Relaxed structures: Zr2N2O

The crystal structure of Zr2N2O was changed from P21/m to P-1 or C2/m. The composition was held, and the atoms and the lattice relaxed within each structure's symmetry.

Zr2N2O (C2/m), relaxed in PBE:
{"group": "C2/m", "cell": {"a": 13.753, "b": 3.306, "c": 8.257, "beta": 100.44}, "sites": [["N", "4i", 0.0351, 0.5, 0.6566], ["N", "4i", 0.1257, 0, 0.2879], ["N", "4i", 0.1725, 0, 0.9666], ["O", "2b", 0, 0.5, 0], ["O", "4i", 0.2099, 0, 0.6199], ["Zr", "4i", 0.0311, 0, 0.8073], ["Zr", "4i", 0.1294, 0.5, 0.4745], ["Zr", "4i", 0.1951, 0.5, 0.1313]]}
